Monoclinic Nb2WMo from first principles

This crystal was modelled from Ti2WMo (C2/m; itself made from Mo by substitution) by replacing Ti by Nb.

PBE: plane-wave DFT (VASP), gave the structure

Computing times, on virtual CPUs of a shared server
Method | k-points | One run
PBE (VASP) | 8×8×14 | 2.4 min on 1 CPU
SCAN (VASP) | 8×8×14 | 6.8 min on 2 CPUs
One run is the wall time to compute the 4-atom cell from scratch, at fixed geometry with those k-points, plus any analysis of its bands, orbitals and charges, which differs between methods.

The plasma energy is the unscreened one, from the bands' slopes on the Fermi surface, which was sampled on a fine grid of its own, and not on the k-mesh. It is not the plasmon's energy, which is shifted by transitions between bands. Among metals that have been measured, Drude fits to optical data mostly come within 10% of such values for simple and noble metals. They are up to about 40% lower for transition metals and their compounds, and lower still for strongly correlated ones. The mean over directions is a root mean square. Spin-orbit coupling can matter with W: in tests on metals with 5d elements, it lowered the plasma energy by 5% typically and 17% at most. The product ρλ of resistivity and mean free path follows from the Fermi surface alone, which was sampled on a fine grid of its own, and not on the k-mesh. It assumes one mean free path λ for all electrons, and gives neither ρ nor λ by itself. The smaller it is, the less resistivity a thin film's or wire's surfaces add. As a guide to real films it is rough: among metals that have been measured, fits to resistivity against thickness match it for some, and are larger for most, at times tenfold. The mean over directions is a harmonic one. Spin-orbit coupling can matter with W: in tests on W and Pt, it raised ρλ by 10 to 25%.

Monoclinic, C2/m (No. 12), with a = 5.588 Å, b = 9.121 Å, c = 2.808 Å, β = 109.6°
Nb 4e (1/4, 1/4, 0)
Mo 2d (0, 1/2, 1/2)
W 2c (0, 0, 1/2)

Method | Formation energy (eV/atom) | Volume per atom (Å³) | Drude plasma energy (mean over directions), in eV | Resistivity times mean free path, ρλ (mean over directions), in 10⁻¹⁶ Ω m²
PBE | −0.069 | 16.86 | 7.84 | 6.79

It has no band gap in PBE.

At 0 K, PBE finds no imaginary vibration at the zone centre.